Relaxed structures: Pb4STe3

A uniaxial stress strained Pb4STe3 along [010]. Positive strain is tensile. Indices refer to the conventional cell of the ordered crystal (C2/m). On the cubic axes of the simpler crystal in which S and Te aren't told apart, [010] is of the type <110>. The atoms and the rest of the lattice relaxed, so that the only stress is the imposed one.

Pb4STe3 (C2/m), -1.5% uniaxial strain along [010], relaxed in r2SCAN:
{"group": "C2/m", "cell": {"a": 15.105, "b": 4.454, "c": 7.841, "beta": 100.32}, "sites": [["Pb", "4i", 0.1144, 0.5, 0.3894], ["Pb", "4i", 0.1228, 0, 0.8564], ["S", "2c", 0, 0, 0.5], ["Te", "2b", 0, 0.5, 0], ["Te", "4i", 0.2406, 0, 0.248]]}

Pb4STe3 (C2/m), -1.5% uniaxial strain along [010], relaxed in PBEsol:
{"group": "C2/m", "cell": {"a": 14.899, "b": 4.393, "c": 7.733, "beta": 100.37}, "sites": [["Pb", "4i", 0.1143, 0.5, 0.3909], ["Pb", "4i", 0.1225, 0, 0.8545], ["S", "2c", 0, 0, 0.5], ["Te", "2b", 0, 0.5, 0], ["Te", "4i", 0.2394, 0, 0.2471]]}

Pb4STe3 (C2/m), -0.75% uniaxial strain along [010], relaxed in r2SCAN:
{"group": "C2/m", "cell": {"a": 15.048, "b": 4.488, "c": 7.828, "beta": 100.12}, "sites": [["Pb", "4i", 0.1146, 0.5, 0.3894], ["Pb", "4i", 0.1226, 0, 0.8558], ["S", "2c", 0, 0, 0.5], ["Te", "2b", 0, 0.5, 0], ["Te", "4i", 0.2405, 0, 0.248]]}

Pb4STe3 (C2/m), -0.75% uniaxial strain along [010], relaxed in PBEsol:
{"group": "C2/m", "cell": {"a": 14.84, "b": 4.426, "c": 7.72, "beta": 100.16}, "sites": [["Pb", "4i", 0.1144, 0.5, 0.3909], ["Pb", "4i", 0.1224, 0, 0.8542], ["S", "2c", 0, 0, 0.5], ["Te", "2b", 0, 0.5, 0], ["Te", "4i", 0.2394, 0, 0.247]]}

Pb4STe3 (C2/m), +0.75% uniaxial strain along [010], relaxed in r2SCAN:
{"group": "C2/m", "cell": {"a": 14.936, "b": 4.556, "c": 7.803, "beta": 99.73}, "sites": [["Pb", "4i", 0.1149, 0.5, 0.3892], ["Pb", "4i", 0.1222, 0, 0.8547], ["S", "2c", 0, 0, 0.5], ["Te", "2b", 0, 0.5, 0], ["Te", "4i", 0.2405, 0, 0.2479]]}

Pb4STe3 (C2/m), +0.75% uniaxial strain along [010], relaxed in PBEsol:
{"group": "C2/m", "cell": {"a": 14.724, "b": 4.493, "c": 7.694, "beta": 99.72}, "sites": [["Pb", "4i", 0.1145, 0.5, 0.3908], ["Pb", "4i", 0.1221, 0, 0.8535], ["S", "2c", 0, 0, 0.5], ["Te", "2b", 0, 0.5, 0], ["Te", "4i", 0.2393, 0, 0.247]]}

Pb4STe3 (C2/m), +1.5% uniaxial strain along [010], relaxed in r2SCAN:
{"group": "C2/m", "cell": {"a": 14.88, "b": 4.59, "c": 7.791, "beta": 99.54}, "sites": [["Pb", "4i", 0.115, 0.5, 0.3892], ["Pb", "4i", 0.122, 0, 0.8541], ["S", "2c", 0, 0, 0.5], ["Te", "2b", 0, 0.5, 0], ["Te", "4i", 0.2404, 0, 0.2478]]}

Pb4STe3 (C2/m), +1.5% uniaxial strain along [010], relaxed in PBEsol:
{"group": "C2/m", "cell": {"a": 14.667, "b": 4.527, "c": 7.681, "beta": 99.51}, "sites": [["Pb", "4i", 0.1145, 0.5, 0.3908], ["Pb", "4i", 0.122, 0, 0.8531], ["S", "2c", 0, 0, 0.5], ["Te", "2b", 0, 0.5, 0], ["Te", "4i", 0.2392, 0, 0.247]]}

Pb4STe3 (C2/m), +1.5% uniaxial strain along [010], other dimensions held, relaxed in r2SCAN:
{"group": "C2/m", "cell": {"a": 14.991, "b": 4.59, "c": 7.815, "beta": 99.93}, "sites": [["Pb", "4i", 0.1151, 0.5, 0.3889], ["Pb", "4i", 0.122, 0, 0.8544], ["S", "2c", 0, 0, 0.5], ["Te", "2b", 0, 0.5, 0], ["Te", "4i", 0.2406, 0, 0.2479]]}

Pb4STe3 (C2/m), +1.5% uniaxial strain along [010], other dimensions held, relaxed in PBEsol:
{"group": "C2/m", "cell": {"a": 14.781, "b": 4.527, "c": 7.707, "beta": 99.94}, "sites": [["Pb", "4i", 0.1146, 0.5, 0.3905], ["Pb", "4i", 0.1221, 0, 0.8535], ["S", "2c", 0, 0, 0.5], ["Te", "2b", 0, 0.5, 0], ["Te", "4i", 0.2395, 0, 0.2472]]}
